Relaxed structures: MgZnO2

Films of MgZnO2 with (11-20) faces were cut to different thicknesses. Each has the bulk's composition, and bare surfaces. The in-plane lattice was held at the bulk's, and all atoms relaxed.

The (11-20) surface of MgZnO2 (P3m1), 4.9 Å film, relaxed in r2SCAN (VASP):
12
Lattice="5.1358 0 0 0 5.6499 0 0 0 16.2669" pbc="T T F"
O 1.939 0.914 6.54
O 4.483 2.846 6.497
Mg 2.594 2.695 6.6
Zn 0.089 1.132 6.716
O 1.958 3.718 8.133
Zn 5.097 3.771 8.133
Mg 2.513 5.593 8.133
O 4.483 5.642 8.133
Zn 0.089 1.132 9.551
O 1.939 0.914 9.727
Mg 2.594 2.695 9.667
O 4.483 2.846 9.77

The (11-20) surface of MgZnO2 (P3m1), 6.5 Å film, relaxed in r2SCAN (VASP):
16
Lattice="5.1358 0 0 0 5.6499 0 0 0 17.9003" pbc="T T F"
O 4.489 2.841 6.466
O 1.936 0.933 6.563
Mg 2.604 2.701 6.598
Zn 0.089 1.137 6.793
Zn 5.118 3.78 8.045
O 1.967 3.726 8.115
Mg 2.521 5.605 8.116
O 4.495 5.643 8.176
O 4.495 2.818 9.724
O 1.967 0.901 9.786
Mg 2.521 2.78 9.784
Zn 5.118 0.955 9.856
Zn 0.089 3.962 11.108
O 1.936 3.758 11.337
Mg 2.604 5.526 11.302
O 4.489 0.016 11.435

The (11-20) surface of MgZnO2 (P3m1), 8.2 Å film, relaxed in r2SCAN (VASP):
20
Lattice="5.1358 0 0 0 5.6499 0 0 0 19.5337" pbc="T T F"
O 1.944 0.94 6.548
O 4.492 2.85 6.49
Mg 2.607 2.711 6.603
Zn 0.098 1.143 6.765
O 1.969 3.735 8.122
Zn 5.114 3.769 8.096
Mg 2.524 5.612 8.108
O 4.494 5.64 8.142
O 1.974 0.901 9.767
Zn 5.127 0.942 9.767
Mg 2.521 2.795 9.767
O 4.511 2.826 9.767
O 1.969 3.735 11.412
Zn 5.114 3.769 11.438
Mg 2.524 5.612 11.426
O 4.494 5.64 11.391
Zn 0.098 1.143 12.768
Mg 2.607 2.711 12.931
O 1.944 0.94 12.986
O 4.492 2.85 13.044

The (11-20) surface of MgZnO2 (P3m1), 9.8 Å film, relaxed in r2SCAN (VASP):
24
Lattice="5.1358 0 0 0 5.6499 0 0 0 21.1671" pbc="T T F"
O 4.495 2.851 6.478
O 1.944 0.946 6.56
Mg 2.61 2.716 6.596
Zn 0.098 1.148 6.791
O 1.972 3.742 8.115
Zn 5.12 3.777 8.074
Mg 2.528 5.618 8.115
O 4.499 5.644 8.167
O 4.508 2.816 9.737
O 1.975 0.909 9.775
Zn 5.127 0.935 9.818
Mg 2.524 2.798 9.76
Zn 5.127 3.76 11.349
O 1.975 3.734 11.393
Mg 2.524 5.623 11.408
O 4.508 5.641 11.431
O 4.499 2.819 13
O 1.972 0.917 13.052
Zn 5.12 0.952 13.093
Mg 2.528 2.793 13.052
Zn 0.098 3.973 14.376
O 1.944 3.771 14.607
Mg 2.61 5.541 14.571
O 4.495 0.026 14.689
